Relaxed structures: SnGe13Si2

In SnGe13Si2, every Sn atom was replaced by C or Pb. Each began in the structure of SnGe13Si2, and the atoms and the lattice relaxed within its symmetry.

SnGe13Si2 (P3m1), relaxed in r2SCAN (VASP):
{"group": "P3m1", "cell": {"a": 4.021, "c": 26.439}, "sites": [["Ge", "1a", 0, 0, 0.0488], ["Ge", "1a", 0, 0, 0.2005], ["Ge", "1a", 0, 0, 0.2935], ["Ge", "1a", 0, 0, 0.4489], ["Ge", "1a", 0, 0, 0.5417], ["Ge", "1a", 0, 0, 0.7125], ["Ge", "1a", 0, 0, 0.9561], ["Ge", "1b", "1/3", "2/3", 0.0799], ["Ge", "1b", "1/3", "2/3", 0.5725], ["Ge", "1c", "2/3", "1/3", 0.3243], ["Ge", "1c", "2/3", "1/3", 0.418], ["Ge", "1c", "2/3", "1/3", 0.8313], ["Ge", "1c", "2/3", "1/3", 0.9252], ["Si", "1a", 0, 0, 0.8024], ["Si", "1b", "1/3", "2/3", 0.1716], ["Sn", "1b", "1/3", "2/3", 0.6728]]}

SnGe13Si2 (P3m1), relaxed in PBEsol (GPAW):
{"group": "P3m1", "cell": {"a": 4.026, "c": 26.451}, "sites": [["Ge", "1a", 0, 0, 0.0488], ["Ge", "1a", 0, 0, 0.2005], ["Ge", "1a", 0, 0, 0.2935], ["Ge", "1a", 0, 0, 0.4489], ["Ge", "1a", 0, 0, 0.5417], ["Ge", "1a", 0, 0, 0.7124], ["Ge", "1a", 0, 0, 0.956], ["Ge", "1b", "1/3", "2/3", 0.0798], ["Ge", "1b", "1/3", "2/3", 0.5726], ["Ge", "1c", "2/3", "1/3", 0.3243], ["Ge", "1c", "2/3", "1/3", 0.418], ["Ge", "1c", "2/3", "1/3", 0.8313], ["Ge", "1c", "2/3", "1/3", 0.9252], ["Si", "1a", 0, 0, 0.8026], ["Si", "1b", "1/3", "2/3", 0.1716], ["Sn", "1b", "1/3", "2/3", 0.6725]]}

CGe13Si2 (P3m1), relaxed in PBEsol (GPAW):
{"group": "P3m1", "cell": {"a": 3.903, "c": 25.69}, "sites": [["C", "1b", "1/3", "2/3", 0.672], ["Ge", "1a", 0, 0, 0.0431], ["Ge", "1a", 0, 0, 0.2031], ["Ge", "1a", 0, 0, 0.2985], ["Ge", "1a", 0, 0, 0.4629], ["Ge", "1a", 0, 0, 0.5577], ["Ge", "1a", 0, 0, 0.6928], ["Ge", "1a", 0, 0, 0.948], ["Ge", "1b", "1/3", "2/3", 0.0774], ["Ge", "1b", "1/3", "2/3", 0.5936], ["Ge", "1c", "2/3", "1/3", 0.3326], ["Ge", "1c", "2/3", "1/3", 0.4285], ["Ge", "1c", "2/3", "1/3", 0.8177], ["Ge", "1c", "2/3", "1/3", 0.914], ["Si", "1a", 0, 0, 0.7866], ["Si", "1b", "1/3", "2/3", 0.1715]]}

PbGe13Si2 (P3m1), relaxed in PBEsol (GPAW):
{"group": "P3m1", "cell": {"a": 4.032, "c": 26.7}, "sites": [["Ge", "1a", 0, 0, 0.0499], ["Ge", "1a", 0, 0, 0.2002], ["Ge", "1a", 0, 0, 0.2924], ["Ge", "1a", 0, 0, 0.4464], ["Ge", "1a", 0, 0, 0.5385], ["Ge", "1a", 0, 0, 0.7165], ["Ge", "1a", 0, 0, 0.958], ["Ge", "1b", "1/3", "2/3", 0.0806], ["Ge", "1b", "1/3", "2/3", 0.5689], ["Ge", "1c", "2/3", "1/3", 0.3228], ["Ge", "1c", "2/3", "1/3", 0.4159], ["Ge", "1c", "2/3", "1/3", 0.8342], ["Ge", "1c", "2/3", "1/3", 0.9275], ["Pb", "1b", "1/3", "2/3", 0.6708], ["Si", "1a", 0, 0, 0.8056], ["Si", "1b", "1/3", "2/3", 0.1717]]}
